Relaxed structures: SrS

Films of SrS with (110) faces were cut to different thicknesses. Each has the bulk's composition, and bare surfaces. The in-plane lattice was held at the bulk's, and all atoms relaxed.

The (110) surface of SrS (Fm-3m), 4.2 Å film, relaxed in r2SCAN (VASP):
4
Lattice="4.2758 0 0 0 6.047 0 0 0 15.113" pbc="T T F"
S 2.138 0 6.551
Sr 2.138 3.023 6.736
Sr 0 0 8.377
S 0 3.023 8.562

The (110) surface of SrS (Fm-3m), 4.2 Å film, relaxed in PBEsol (VASP):
4
Lattice="4.226 0 0 0 5.9765 0 0 0 15.113" pbc="T T F"
S 2.113 0 6.561
Sr 2.113 2.988 6.736
Sr 0 0 8.377
S 0 2.988 8.552

The (110) surface of SrS (Fm-3m), 4.2 Å film, relaxed in PBE (GPAW):
4
Lattice="4.2868 0 0 0 6.0624 0 0 0 15.113" pbc="T T F"
S 2.143 0 6.547
Sr 2.143 3.031 6.745
Sr 0 0 8.368
S 0 3.031 8.567

The (110) surface of SrS (Fm-3m), 4.2 Å film, relaxed in revPBE+D3(BJ) (CP2K):
4
Lattice="4.2312 0 0 0 5.9838 0 0 0 15.113" pbc="T T F"
S 2.116 0 6.548
Sr 2.116 2.992 6.696
Sr 0 0 8.417
S 0 2.992 8.565

The (110) surface of SrS (Fm-3m), 8.5 Å film, relaxed in r2SCAN (VASP):
8
Lattice="4.2758 0 0 0 6.047 0 0 0 19.3391" pbc="T T F"
S 2.138 0 6.508
Sr 2.138 3.023 6.637
Sr 0 0 8.48
S 0 3.023 8.565
S 2.138 0 10.774
Sr 2.138 3.023 10.859
Sr 0 0 12.702
S 0 3.023 12.831

The (110) surface of SrS (Fm-3m), 8.5 Å film, relaxed in PBEsol (VASP):
8
Lattice="4.226 0 0 0 5.9765 0 0 0 19.3391" pbc="T T F"
S 2.113 0 6.544
Sr 2.113 2.988 6.668
Sr 0 0 8.5
S 0 2.988 8.578
S 2.113 0 10.761
Sr 2.113 2.988 10.839
Sr 0 0 12.671
S 0 2.988 12.795

The (110) surface of SrS (Fm-3m), 8.5 Å film, relaxed in PBE (GPAW):
8
Lattice="4.2868 0 0 0 6.0624 0 0 0 19.3391" pbc="T T F"
S 2.143 0 6.496
Sr 2.143 3.031 6.635
Sr 0 0 8.466
S 0 3.031 8.556
S 2.143 0 10.783
Sr 2.143 3.031 10.874
Sr 0 0 12.704
S 0 3.031 12.843

The (110) surface of SrS (Fm-3m), 8.5 Å film, relaxed in revPBE+D3(BJ) (CP2K):
8
Lattice="4.2312 0 0 0 5.9838 0 0 0 19.3391" pbc="T T F"
S 2.116 0 6.506
Sr 2.116 2.992 6.621
Sr 0 0 8.5
S 0 2.992 8.57
S 2.116 0 10.769
Sr 2.116 2.992 10.839
Sr 0 0 12.718
S 0 2.992 12.833

The (110) surface of SrS (Fm-3m), 12.7 Å film, relaxed in r2SCAN (VASP):
12
Lattice="4.2758 0 0 0 6.047 0 0 0 23.5652" pbc="T T F"
S 2.138 0 6.482
Sr 2.138 3.023 6.6
Sr 0 0 8.482
S 0 3.023 8.544
S 2.138 0 10.725
Sr 2.138 3.023 10.76
Sr 0 0 12.805
S 0 3.023 12.841
S 2.138 0 15.021
Sr 2.138 3.023 15.083
Sr 0 0 16.966
S 0 3.023 17.083

The (110) surface of SrS (Fm-3m), 12.7 Å film, relaxed in PBEsol (VASP):
12
Lattice="4.226 0 0 0 5.9765 0 0 0 23.5652" pbc="T T F"
S 2.113 0 6.541
Sr 2.113 2.988 6.655
Sr 0 0 8.524
S 0 2.988 8.581
S 2.113 0 10.738
Sr 2.113 2.988 10.771
Sr 0 0 12.795
S 0 2.988 12.828
S 2.113 0 14.984
Sr 2.113 2.988 15.041
Sr 0 0 16.91
S 0 2.988 17.024

The (110) surface of SrS (Fm-3m), 12.7 Å film, relaxed in PBE (GPAW):
12
Lattice="4.2868 0 0 0 6.0624 0 0 0 23.5652" pbc="T T F"
S 2.143 0 6.462
Sr 2.143 3.031 6.59
Sr 0 0 8.462
S 0 3.031 8.529
S 2.143 0 10.723
Sr 2.143 3.031 10.762
Sr 0 0 12.803
S 0 3.031 12.842
S 2.143 0 15.036
Sr 2.143 3.031 15.103
Sr 0 0 16.976
S 0 3.031 17.103

The (110) surface of SrS (Fm-3m), 12.7 Å film, relaxed in revPBE+D3(BJ) (CP2K):
12
Lattice="4.2312 0 0 0 5.9838 0 0 0 23.5652" pbc="T T F"
S 2.116 0 6.498
Sr 2.116 2.992 6.605
Sr 0 0 8.519
S 0 2.992 8.57
S 2.116 0 10.733
Sr 2.116 2.992 10.765
Sr 0 0 12.8
S 0 2.992 12.832
S 2.116 0 14.995
Sr 2.116 2.992 15.046
Sr 0 0 16.96
S 0 2.992 17.067

The (110) surface of SrS (Fm-3m), 16.9 Å film, relaxed in r2SCAN (VASP):
16
Lattice="4.2758 0 0 0 6.047 0 0 0 27.7913" pbc="T T F"
S 2.138 0 6.454
Sr 2.138 3.023 6.57
Sr 0 0 8.46
S 0 3.023 8.518
S 2.138 0 10.695
Sr 2.138 3.023 10.722
Sr 0 0 12.806
S 0 3.023 12.822
S 2.138 0 14.97
Sr 2.138 3.023 14.986
Sr 0 0 17.069
S 0 3.023 17.096
S 2.138 0 19.273
Sr 2.138 3.023 19.331
Sr 0 0 21.221
S 0 3.023 21.337

The (110) surface of SrS (Fm-3m), 16.9 Å film, relaxed in PBEsol (VASP):
16
Lattice="4.226 0 0 0 5.9765 0 0 0 27.7913" pbc="T T F"
S 2.113 0 6.54
Sr 2.113 2.988 6.651
Sr 0 0 8.528
S 0 2.988 8.581
S 2.113 0 10.734
Sr 2.113 2.988 10.758
Sr 0 0 12.819
S 0 2.988 12.833
S 2.113 0 14.958
Sr 2.113 2.988 14.972
Sr 0 0 17.033
S 0 2.988 17.058
S 2.113 0 19.21
Sr 2.113 2.988 19.264
Sr 0 0 21.14
S 0 2.988 21.252

The (110) surface of SrS (Fm-3m), 16.9 Å film, relaxed in PBE (GPAW):
16
Lattice="4.2868 0 0 0 6.0624 0 0 0 27.7913" pbc="T T F"
S 2.143 0 6.43
Sr 2.143 3.031 6.555
Sr 0 0 8.435
S 0 3.031 8.497
S 2.143 0 10.687
Sr 2.143 3.031 10.716
Sr 0 0 12.799
S 0 3.031 12.817
S 2.143 0 14.974
Sr 2.143 3.031 14.992
Sr 0 0 17.075
S 0 3.031 17.104
S 2.143 0 19.294
Sr 2.143 3.031 19.356
Sr 0 0 21.236
S 0 3.031 21.362

The (110) surface of SrS (Fm-3m), 16.9 Å film, relaxed in revPBE+D3(BJ) (CP2K):
16
Lattice="4.2312 0 0 0 5.9838 0 0 0 27.7913" pbc="T T F"
S 2.116 0 6.494
Sr 2.116 2.992 6.599
Sr 0 0 8.52
S 0 2.992 8.567
S 2.116 0 10.726
Sr 2.116 2.992 10.75
Sr 0 0 12.818
S 0 2.992 12.832
S 2.116 0 14.959
Sr 2.116 2.992 14.973
Sr 0 0 17.041
S 0 2.992 17.065
S 2.116 0 19.224
Sr 2.116 2.992 19.272
Sr 0 0 21.192
S 0 2.992 21.297
